Relaxed structures: Sc6CN2

Films of Sc6CN2 with (100) faces were cut to different thicknesses. Each has the bulk's composition, and bare surfaces. Indices refer to the conventional cell of the ordered crystal (C2/m). The in-plane lattice was held at the bulk's, and all atoms relaxed.

The (100) surface of Sc6CN2 (C2/m), 6.9 Å film, relaxed in r2SCAN:
9
Lattice="3.2569 0 0 0 6.5695 0 0 0 17.7311" pbc="T T F"
Sc 1.628 4.834 6.547
N 0 3.414 6.582
Sc 1.628 1.872 6.665
Sc 0 0.171 8.868
C 1.628 1.739 8.866
Sc 0 3.307 8.863
N 0 0.065 11.15
Sc 1.628 1.606 11.066
Sc 1.628 5.214 11.184

The (100) surface of Sc6CN2 (C2/m), 6.9 Å film, relaxed in PBEsol:
9
Lattice="3.2263 0 0 0 6.5103 0 0 0 17.7311" pbc="T T F"
N 0 3.381 6.6
Sc 1.613 4.791 6.565
Sc 1.613 1.851 6.679
Sc 0 0.166 8.868
C 1.613 1.724 8.866
Sc 0 3.281 8.863
N 0 0.066 11.131
Sc 1.613 1.596 11.052
Sc 1.613 5.167 11.166

The (100) surface of Sc6CN2 (C2/m), 13.7 Å film, relaxed in r2SCAN:
18
Lattice="3.2569 0 0 0 6.5695 0 0 0 24.602" pbc="T T F"
Sc 1.628 4.854 6.534
Sc 1.628 1.875 6.646
N 0 3.431 6.573
C 1.628 1.756 8.831
Sc 0 3.319 8.824
Sc 0 0.193 8.892
Sc 1.628 1.656 11.101
N 0 0.112 11.167
Sc 1.628 5.169 11.226
Sc 0 0.049 13.376
N 1.628 5.106 13.435
Sc 0 3.562 13.501
Sc 1.628 5.024 15.71
Sc 1.628 1.899 15.778
C 0 3.462 15.771
N 1.628 1.787 18.029
Sc 0 3.343 17.956
Sc 0 0.363 18.068

The (100) surface of Sc6CN2 (C2/m), 13.7 Å film, relaxed in PBEsol:
18
Lattice="3.2263 0 0 0 6.5103 0 0 0 24.602" pbc="T T F"
N 0 3.393 6.617
Sc 1.613 4.807 6.582
Sc 1.613 1.852 6.687
Sc 0 0.185 8.919
C 1.613 1.739 8.859
Sc 0 3.291 8.854
Sc 1.613 1.64 11.111
N 0 0.111 11.172
Sc 1.613 5.119 11.238
Sc 0 0.052 13.364
N 1.613 5.06 13.43
Sc 0 3.531 13.491
Sc 1.613 1.88 15.748
C 0 3.432 15.743
Sc 1.613 4.986 15.683
Sc 0 3.319 17.915
Sc 0 0.364 18.02
N 1.613 1.778 17.985

The (100) surface of Sc6CN2 (C2/m), 20.6 Å film, relaxed in r2SCAN:
27
Lattice="3.2569 0 0 0 6.5695 0 0 0 31.4728" pbc="T T F"
N 0 3.43 6.544
Sc 1.628 4.854 6.503
Sc 1.628 1.874 6.617
C 1.628 1.756 8.803
Sc 0 3.319 8.792
Sc 0 0.192 8.864
N 0 0.114 11.14
Sc 1.628 1.655 11.074
Sc 1.628 5.169 11.201
Sc 0 0.061 13.354
N 1.628 5.106 13.404
Sc 0 3.558 13.485
C 0 3.479 15.736
Sc 1.628 5.037 15.664
Sc 1.628 1.92 15.809
Sc 0 3.399 17.987
Sc 0 0.327 18.119
N 1.628 1.851 18.069
N 0 0.273 20.333
Sc 1.628 1.788 20.272
Sc 1.628 5.302 20.399
Sc 0 0.195 22.609
Sc 0 3.638 22.68
C 1.628 5.201 22.67
N 0 3.527 24.929
Sc 1.628 5.083 24.856
Sc 1.628 2.103 24.97

The (100) surface of Sc6CN2 (C2/m), 20.6 Å film, relaxed in PBEsol:
27
Lattice="3.2263 0 0 0 6.5103 0 0 0 31.4728" pbc="T T F"
N 0 3.382 6.614
Sc 1.613 4.796 6.579
Sc 1.613 1.842 6.685
Sc 0 3.283 8.849
Sc 0 0.176 8.918
C 1.613 1.73 8.858
Sc 1.613 1.633 11.11
N 0 0.105 11.173
Sc 1.613 5.112 11.24
Sc 0 0.057 13.371
N 1.613 5.055 13.425
Sc 0 3.521 13.503
C 0 3.447 15.736
Sc 1.613 4.997 15.667
Sc 1.613 1.897 15.806
N 1.613 1.84 18.047
Sc 0 3.373 17.97
Sc 0 0.327 18.101
Sc 1.613 1.782 20.233
N 0 0.279 20.3
Sc 1.613 5.261 20.363
Sc 0 0.208 22.555
Sc 0 3.612 22.624
C 1.613 5.165 22.615
Sc 1.613 5.053 24.788
Sc 1.613 2.098 24.894
N 0 3.513 24.859
